Relaxed structures from a DFT study of Na on Hf's site in HfO2 (P21/c)

They can include metastable forms, forms that only their symmetry keeps from distorting, and reference structures, such as a clean host or a free molecule. Many lattices were held, and may come from another functional.

A supercell with the defect (23 Hf, 1 Na and 48 O atoms, charge -3), relaxed in r2SCAN:
72
Lattice="5.95 -5.1583 -5.2013 5.95 5.1583 -5.2013 9.3195 0 5.1823" pbc="T T T"
Na 12.766 0.155 -8.886
O 11.08 1.411 -7.814
O 11.609 -1.439 -7.66
O 8.389 0.814 -6.982
Hf 10.192 -0.199 -6.764
Hf 15.169 -0.218 -6.779
O 13.531 0.851 -6.806
Hf 12.348 2.318 -6.311
Hf 7.252 2.38 -6.279
Hf 7.294 -2.831 -6.228
O 9.011 -1.711 -6.064
O 14.079 -1.774 -6.025
O 9.01 3.398 -6.046
O 10.807 1.211 -5.282
O 15.893 1.262 -5.311
O 6.136 3.815 -5.216
O 11.317 -1.255 -5.091
O 16.36 -1.254 -5.103
O 6.205 -1.241 -5.102
O 8.008 -3.31 -4.411
O 7.99 1.738 -4.388
O 13.056 1.782 -4.327
Hf 9.685 -2.374 -4.157
Hf 14.818 -2.377 -4.131
Hf 9.731 2.809 -4.119
Hf 14.807 2.799 -4.144
Hf 6.837 0.21 -3.7
Hf 11.919 0.215 -3.69
Hf 17.006 0.217 -3.696
O 18.726 -0.829 -3.482
O 8.594 -0.801 -3.436
O 13.654 -0.843 -3.447
O 8.705 4.273 -3.391
O 10.372 -3.818 -2.72
O 5.272 1.278 -2.736
O 10.354 1.335 -2.705
O 15.422 1.338 -2.724
O 5.825 -1.326 -2.512
O 10.865 -1.319 -2.49
O 15.932 -1.344 -2.508
O 10.973 3.813 -2.5
O 12.66 -4.306 -1.796
O 2.503 0.823 -1.79
O 7.567 0.849 -1.789
O 12.656 0.844 -1.786
Hf 4.224 -0.246 -1.542
Hf 9.293 -0.213 -1.533
Hf 14.383 -0.235 -1.53
Hf 11.498 -2.803 -1.095
Hf 6.384 2.362 -1.095
Hf 11.502 2.376 -1.094
O 8.133 -1.719 -0.83
O 13.194 -1.706 -0.841
O 13.174 3.461 -0.837
O 14.922 -3.827 -0.242
O 4.844 1.236 -0.128
O 9.933 1.246 -0.125
O 15.01 1.217 -0.13
O 5.347 -1.247 0.085
O 10.436 -1.239 0.082
O 12.22 -3.422 0.804
O 7.136 1.725 0.829
O 12.245 1.73 0.802
Hf 14.008 -2.438 1.063
Hf 13.987 2.829 1.051
Hf 5.971 0.202 1.524
Hf 11.102 0.206 1.491
O 12.819 -0.875 1.753
O 7.728 -0.825 1.762
O 9.537 1.304 2.44
O 10.032 -1.337 2.648
Hf 8.466 -0.209 3.682

A supercell with the defect (47 Hf, 1 Na and 96 O atoms, charge -3), relaxed in r2SCAN:
144
Lattice="-4.2297 10.3166 -5.1886 -4.2297 -10.3166 -5.1886 -6.8102 0 10.3962" pbc="T T T"
Na -7.597 0.16 -8.864
O -8.761 -1.443 -7.628
O -6.841 -4.313 -6.977
O -6.84 0.851 -6.768
Hf -10.164 -0.201 -6.731
Hf -8.019 -2.802 -6.284
Hf -8.015 2.326 -6.284
O -6.287 -1.77 -6.001
O -6.281 3.442 -6.003
O -4.59 -8.979 -5.407
O -4.479 -3.901 -5.299
O -4.457 1.262 -5.281
O -4.486 6.37 -5.298
O -9.579 1.235 -5.236
O -9.064 -1.25 -5.057
O -7.276 -3.437 -4.352
O -7.275 6.89 -4.371
O -7.316 1.788 -4.293
Hf -5.496 -7.589 -4.098
Hf -10.63 -2.358 -4.11
Hf -5.553 -2.362 -4.119
Hf -5.557 2.781 -4.117
Hf -5.523 7.983 -4.115
Hf -8.412 -4.96 -3.666
Hf -3.34 -4.937 -3.678
Hf -8.441 0.224 -3.659
Hf -3.347 0.213 -3.682
Hf -8.424 5.379 -3.679
Hf -3.341 5.366 -3.686
O -6.7 -6.03 -3.4
O -11.785 -0.845 -3.402
O -6.713 -0.837 -3.418
O -6.705 4.321 -3.414
O -9.988 -3.834 -2.704
O -4.914 -3.828 -2.706
O -10.009 1.336 -2.668
O -4.93 1.316 -2.704
O -4.912 6.428 -2.725
O -5.062 -8.9 -2.584
O -4.367 -6.462 -2.493
O -9.501 -1.336 -2.473
O -4.427 -1.333 -2.491
O -9.492 3.828 -2.483
O -4.418 3.802 -2.49
O -7.697 -4.328 -1.763
O -2.607 -4.29 -1.778
O -12.787 0.833 -1.763
O -2.631 0.854 -1.793
O -7.701 6.001 -1.768
O -7.719 0.826 -1.742
Hf -5.961 -5.392 -1.526
Hf -11.073 -0.225 -1.491
Hf -5.982 -0.214 -1.515
Hf -5.97 4.94 -1.525
Hf -8.865 -2.808 -1.074
Hf -3.776 -2.789 -1.074
Hf -8.873 2.365 -1.057
Hf -3.761 2.361 -1.074
Hf -8.847 7.53 -1.066
O -7.134 -6.898 -0.81
O -12.212 -1.758 -0.822
O -7.136 -1.751 -0.828
O -2.133 -1.673 -0.808
O -7.136 3.415 -0.825
O -2.087 3.464 -0.808
O -7.145 8.591 -0.799
O -10.399 -3.944 -0.11
O -5.348 -3.909 -0.108
O -10.427 1.239 -0.085
O -5.349 1.25 -0.109
O -10.424 6.414 -0.095
O -5.343 6.404 -0.113
O -9.923 -6.423 0.128
O -4.851 -6.396 0.11
O -9.916 -1.257 0.108
O -4.863 -1.243 0.111
O -9.907 3.921 0.11
O -4.851 3.913 0.112
O -8.127 -8.574 0.836
O -13.218 -3.446 0.823
O -8.134 -3.423 0.832
O -8.134 1.735 0.833
O -3.06 1.738 0.825
O -13.223 1.869 0.819
O -8.127 6.885 0.831
Hf -6.396 -7.522 1.09
Hf -11.496 -2.352 1.106
Hf -6.41 -2.366 1.081
Hf -11.541 2.781 1.077
Hf -6.411 2.79 1.079
Hf -9.296 -4.952 1.536
Hf -9.31 0.203 1.542
Hf -4.201 0.217 1.522
Hf -9.301 5.371 1.538
O -7.553 -5.986 1.769
O -12.509 -0.882 1.825
O -7.549 -0.832 1.767
O -2.507 -0.844 1.771
O -7.565 4.31 1.777
O -12.623 4.375 1.775
O -10.859 -3.834 2.505
O -5.758 -3.823 2.487
O -10.841 1.342 2.515
O -5.777 1.335 2.484
O -10.853 6.51 2.506
O -10.36 -6.491 2.724
O -10.234 -1.345 2.725
O -5.274 -1.338 2.705
O -10.353 3.841 2.733
O -5.271 3.821 2.712
O -10.339 8.998 2.676
O -8.55 -4.299 3.422
O -3.509 0.817 3.435
O -8.538 0.86 3.42
O -8.558 5.993 3.423
Hf -12.009 -0.211 3.643
Hf -11.929 -5.386 3.699
Hf -6.824 -5.366 3.681
Hf -6.829 -0.213 3.673
Hf -11.929 4.938 3.692
Hf -6.844 4.938 3.682
Hf -9.722 -2.78 4.122
Hf -9.729 2.357 4.127
Hf -4.622 2.356 4.116
Hf -9.746 7.551 4.137
Hf -9.715 -7.985 4.189
O -7.964 -6.875 4.336
O -7.979 -1.727 4.383
O -7.99 3.423 4.387
O -6.186 1.244 5.078
O -10.872 8.967 5.192
O -10.796 -6.378 5.31
O -10.801 -1.251 5.313
O -5.687 -1.245 5.295
O -10.778 3.894 5.318
O -8.988 -3.408 6.025
O -8.967 1.711 6.016
Hf -7.262 -2.351 6.281
Hf -7.253 2.785 6.291
Hf -5.056 0.215 6.712
O -8.434 -0.855 6.985
O -8.428 4.288 6.987
O -6.612 1.311 7.654
Hf -7.681 -0.206 8.902

A supercell with the defect (23 Hf, 1 Na and 48 O atoms, charge -3), relaxed in HSE06:
72
Lattice="5.9533 -5.1465 -5.1997 5.9533 5.1465 -5.1997 9.3196 0 5.1751" pbc="T T T"
Na 12.779 0.152 -8.891
O 11.087 1.411 -7.81
O 11.598 -1.439 -7.654
O 8.397 0.827 -6.994
Hf 10.191 -0.196 -6.766
Hf 15.174 -0.217 -6.778
O 13.553 0.873 -6.818
Hf 12.353 2.313 -6.308
Hf 7.253 2.375 -6.275
Hf 7.297 -2.822 -6.228
O 14.07 -1.752 -6.009
O 9.003 -1.687 -6.048
O 9.001 3.405 -6.031
O 10.819 1.209 -5.283
O 15.905 1.263 -5.312
O 6.125 3.801 -5.219
O 11.312 -1.254 -5.088
O 16.355 -1.252 -5.103
O 6.199 -1.239 -5.098
O 8.023 -3.314 -4.43
O 8 1.719 -4.403
O 13.067 1.767 -4.339
Hf 9.686 -2.366 -4.161
Hf 14.817 -2.371 -4.135
Hf 9.732 2.8 -4.122
Hf 14.808 2.794 -4.147
Hf 6.838 0.21 -3.696
Hf 11.923 0.215 -3.688
Hf 17.01 0.218 -3.697
O 18.719 -0.838 -3.473
O 13.646 -0.855 -3.433
O 8.585 -0.813 -3.421
O 8.699 4.24 -3.372
O 10.38 -3.81 -2.723
O 5.278 1.273 -2.738
O 10.363 1.33 -2.708
O 15.429 1.334 -2.728
O 5.818 -1.32 -2.509
O 10.858 -1.313 -2.488
O 15.926 -1.337 -2.511
O 10.969 3.808 -2.498
O 12.668 -4.282 -1.813
O 2.51 0.835 -1.804
O 7.577 0.864 -1.804
O 12.666 0.856 -1.8
Hf 4.221 -0.245 -1.543
Hf 9.292 -0.211 -1.536
Hf 14.382 -0.234 -1.533
Hf 11.5 -2.795 -1.096
Hf 6.384 2.357 -1.094
Hf 11.504 2.372 -1.096
O 8.123 -1.696 -0.815
O 13.186 -1.688 -0.829
O 13.163 3.47 -0.826
O 14.926 -3.81 -0.256
O 4.85 1.236 -0.131
O 9.94 1.247 -0.131
O 15.019 1.215 -0.136
O 5.336 -1.245 0.086
O 10.428 -1.236 0.08
O 12.229 -3.426 0.786
O 7.144 1.707 0.811
O 12.252 1.714 0.784
Hf 13.982 2.823 1.044
Hf 14.006 -2.432 1.057
Hf 5.97 0.202 1.523
Hf 11.102 0.206 1.488
O 12.81 -0.885 1.761
O 7.718 -0.835 1.773
O 9.543 1.3 2.431
O 10.024 -1.331 2.643
Hf 8.46 -0.208 3.673

A supercell with the defect (23 Hf, 1 Na and 48 O atoms, charge -3), relaxed in PBEsol:
72
Lattice="5.9388 -5.1564 -5.1834 5.9388 5.1564 -5.1834 9.2859 0 5.1461" pbc="T T T"
Na 12.739 0.161 -8.863
O 11.049 1.413 -7.784
O 11.588 -1.44 -7.644
O 8.364 0.796 -6.94
Hf 15.139 -0.222 -6.757
O 13.486 0.825 -6.755
Hf 10.175 -0.205 -6.742
Hf 12.311 2.312 -6.292
Hf 7.232 2.374 -6.257
Hf 7.272 -2.831 -6.211
O 8.999 -1.731 -6.062
O 14.055 -1.797 -6.034
O 8.996 3.381 -6.041
O 10.772 1.212 -5.262
O 15.846 1.261 -5.296
O 6.125 3.815 -5.204
O 6.196 -1.234 -5.096
O 11.292 -1.249 -5.09
O 16.32 -1.248 -5.107
O 7.972 -3.282 -4.38
O 7.96 1.761 -4.356
O 13.009 1.804 -4.302
Hf 9.664 -2.365 -4.149
Hf 14.78 -2.372 -4.131
Hf 9.713 2.816 -4.109
Hf 14.769 2.804 -4.142
Hf 6.815 0.217 -3.689
Hf 11.882 0.221 -3.686
Hf 16.956 0.223 -3.696
O 13.626 -0.824 -3.464
O 18.68 -0.813 -3.501
O 8.58 -0.778 -3.447
O 8.701 4.305 -3.406
O 10.336 -3.812 -2.708
O 5.251 1.281 -2.719
O 10.318 1.337 -2.695
O 15.374 1.341 -2.72
O 5.813 -1.329 -2.517
O 10.837 -1.321 -2.501
O 15.892 -1.345 -2.524
O 10.948 3.806 -2.508
O 12.612 -4.323 -1.787
O 2.486 0.805 -1.768
O 7.534 0.827 -1.771
O 12.612 0.828 -1.778
Hf 4.216 -0.251 -1.54
Hf 9.27 -0.219 -1.537
Hf 14.346 -0.238 -1.542
Hf 11.457 -2.805 -1.101
Hf 6.358 2.354 -1.096
Hf 11.461 2.369 -1.101
O 8.116 -1.739 -0.853
O 13.16 -1.719 -0.867
O 13.14 3.445 -0.863
O 14.868 -3.824 -0.255
O 4.82 1.233 -0.122
O 9.895 1.242 -0.127
O 14.958 1.217 -0.139
O 5.337 -1.245 0.069
O 10.408 -1.236 0.061
O 12.174 -3.402 0.802
O 7.1 1.746 0.833
O 12.197 1.745 0.798
Hf 13.969 -2.428 1.04
Hf 13.944 2.83 1.028
Hf 5.94 0.208 1.511
Hf 11.058 0.211 1.471
O 12.782 -0.859 1.715
O 7.708 -0.803 1.726
O 9.499 1.308 2.425
O 10 -1.338 2.616
Hf 8.436 -0.212 3.651
